K2BiNbO6 (Pmm2)

K2BiNbO6 was derived from K2TaNbO6 (Pm; itself made from KNbO3 by substitution) by replacing Ta by Bi.

We optimised the atoms and lattice with plane-wave PBEsol in our DFT code, keeping the symmetry. For comparison we relaxed it with the machine-learned potential MACE-MPA-0.

Computing times, on virtual CPUs of a shared Intel Xeon (Granite Rapids) server
Method | k-points | One run
PBEsol (our DFT code) | 8×8×4 | 3 min on 1 CPU
revTPSS (VASP) | 8×8×4 | not given
MACE-MPA-0 | n/a | under 1 s on 1 CPU
One run is the wall time to compute the 10-atom cell from scratch, at fixed geometry with those k-points, plus any analysis of its bands, orbitals and charges, which differs between methods.

A machine-learned potential finds that this structure, once disturbed, distorts and gains at least 15 meV per atom. The density of states is a broadened average over interpolated bands, and can be 20% or more from the value at the Fermi level itself. The orbitals' densities at the program's own Fermi level add up to more than the PBEsol density of states. Two such values in three are over 10% too low, and some by half.

Formation energy (eV/atom): PBEsol gives −1.856
Volume per atom (Å³): PBEsol gives 13.77, MACE-MPA-0 gives 14.72
Density of states at E_F (states/eV per atom): PBEsol gives 0.15
Highest phonon at Γ (cm⁻¹): PBEsol gives 684, MACE-MPA-0 gives 666

It has no band gap in PBEsol, and the states at the Fermi level are mainly O p.

At 0 K, PBEsol finds it unstable, with imaginary vibration at the zone centre (down to 171i cm⁻¹).

The crystal is orthorhombic (Pmm2). Its primitive cell in fractional coordinates:
a, b, c = 4.146, 4.08, 8.142 Å; α, β, γ = 90°, 90°, 90°
O 0.9676 0 0.2497
O 0.4587 0 0.0108
O 0.9734 0.5 0.0108
O 0.9676 0 0.7719
O 0.4756 0 0.5108
O 0.9783 0.5 0.5108
K 0.4871 0.5 0.255
K 0.4871 0.5 0.7666
Nb 0.0123 0 0.0108
Bi 0.9763 0 0.5108